Relaxed structures: HgZnTe2

Films of HgZnTe2 were cut with (010) or (100) faces. Each has the bulk's composition, and bare surfaces. Indices refer to the conventional cell of the ordered crystal (Pna21). On the hexagonal axes of the simpler crystal in which Zn and Hg aren't told apart, (010) is of the type {11-20} and (100) is of the type {10-10}. The in-plane lattice was held at the bulk's, and all atoms relaxed.

HgZnTe2 (Pna21), relaxed in r2SCAN+rVV10:
{"group": "Pna2_1", "cell": {"a": 7.67, "b": 8.893, "c": 7.315}, "sites": [["Hg", "4a", 0.0871, 0.1242, 0.9991], ["Te", "4a", 0.0708, 0.6139, 0.6419], ["Te", "4a", 0.0944, 0.1361, 0.6139], ["Zn", "4a", 0.0794, 0.6255, 0.0024]]}

The (010) surface of HgZnTe2 (Pna21), 8.9 Å film, relaxed in HSE06:
16
Lattice="7.3653 0 0 0 7.7474 0 0 0 19.8457" pbc="T T F"
Te 2.816 3.239 6.291
Te 6.285 0.457 6.465
Hg 0.225 2.796 7.105
Zn 3.862 1.04 7.161
Hg 3.597 4.493 8.662
Zn 7.232 7.184 8.7
Te 2.578 7.177 8.766
Te 6.443 4.604 8.926
Te 6.443 0.731 10.92
Te 2.578 3.303 11.08
Zn 7.232 3.31 11.146
Hg 3.597 0.619 11.184
Zn 3.862 4.914 12.685
Hg 0.225 6.669 12.741
Te 6.285 4.33 13.38
Te 2.816 7.113 13.554

The (010) surface of HgZnTe2 (Pna21), 8.9 Å film, relaxed in PBEsol:
16
Lattice="7.2881 0 0 0 7.6583 0 0 0 19.8457" pbc="T T F"
Te 2.798 3.202 6.318
Te 6.211 0.442 6.498
Zn 3.823 1.036 7.212
Hg 0.226 2.763 7.16
Hg 3.561 4.412 8.702
Zn 7.156 7.124 8.718
Te 2.538 7.078 8.763
Te 6.378 4.577 8.949
Te 6.378 0.747 10.897
Hg 3.561 0.583 11.144
Te 2.538 3.249 11.083
Zn 7.156 3.295 11.128
Zn 3.823 4.865 12.633
Hg 0.226 6.592 12.686
Te 6.211 4.271 13.348
Te 2.798 7.031 13.527

The (010) surface of HgZnTe2 (Pna21), 8.9 Å film, relaxed in r2SCAN:
16
Lattice="7.3568 0 0 0 7.723 0 0 0 19.8457" pbc="T T F"
Te 2.825 3.224 6.29
Te 6.265 0.447 6.477
Hg 0.233 2.783 7.13
Zn 3.861 1.046 7.18
Hg 3.592 4.449 8.689
Te 2.56 7.152 8.739
Zn 7.221 7.18 8.706
Te 6.442 4.612 8.942
Te 6.442 0.75 10.903
Te 2.56 3.29 11.106
Zn 7.221 3.318 11.14
Hg 3.592 0.587 11.157
Zn 3.861 4.907 12.666
Hg 0.233 6.645 12.715
Te 6.265 4.309 13.369
Te 2.825 7.085 13.556

The (010) surface of HgZnTe2 (Pna21), 8.9 Å film, relaxed in r2SCAN+rVV10:
16
Lattice="7.3149 0 0 0 7.6702 0 0 0 19.8457" pbc="T T F"
Te 2.811 3.217 6.298
Te 6.235 0.437 6.473
Zn 3.845 1.045 7.188
Hg 0.231 2.766 7.158
Hg 3.566 4.401 8.708
Te 2.544 7.097 8.736
Zn 7.179 7.134 8.703
Te 6.4 4.583 8.959
Te 6.4 0.748 10.887
Hg 3.566 0.566 11.138
Te 2.544 3.262 11.11
Zn 7.179 3.299 11.143
Zn 3.845 4.88 12.658
Hg 0.231 6.601 12.687
Te 6.235 4.272 13.373
Te 2.811 7.052 13.548

The (100) surface of HgZnTe2 (Pna21), 7.7 Å film, relaxed in r2SCAN+rVV10:
16
Lattice="8.8922 0 0 0 7.3149 0 0 0 18.2697" pbc="T T F"
Te 1.225 6.557 6.272
Te 5.457 6.301 6.382
Hg 1.105 4.019 7.218
Zn 5.541 3.952 7.322
Zn 3.344 7.102 7.728
Te 3.422 2.525 7.76
Hg 7.786 6.996 7.762
Te 7.688 2.672 8.011
Te 3.242 6.329 10.259
Hg 3.339 3.339 10.508
Zn 7.791 3.444 10.542
Te 7.868 6.183 10.51
Zn 1.095 0.295 10.948
Hg 5.551 0.362 11.052
Te 1.011 2.643 11.887
Te 5.671 2.9 11.998
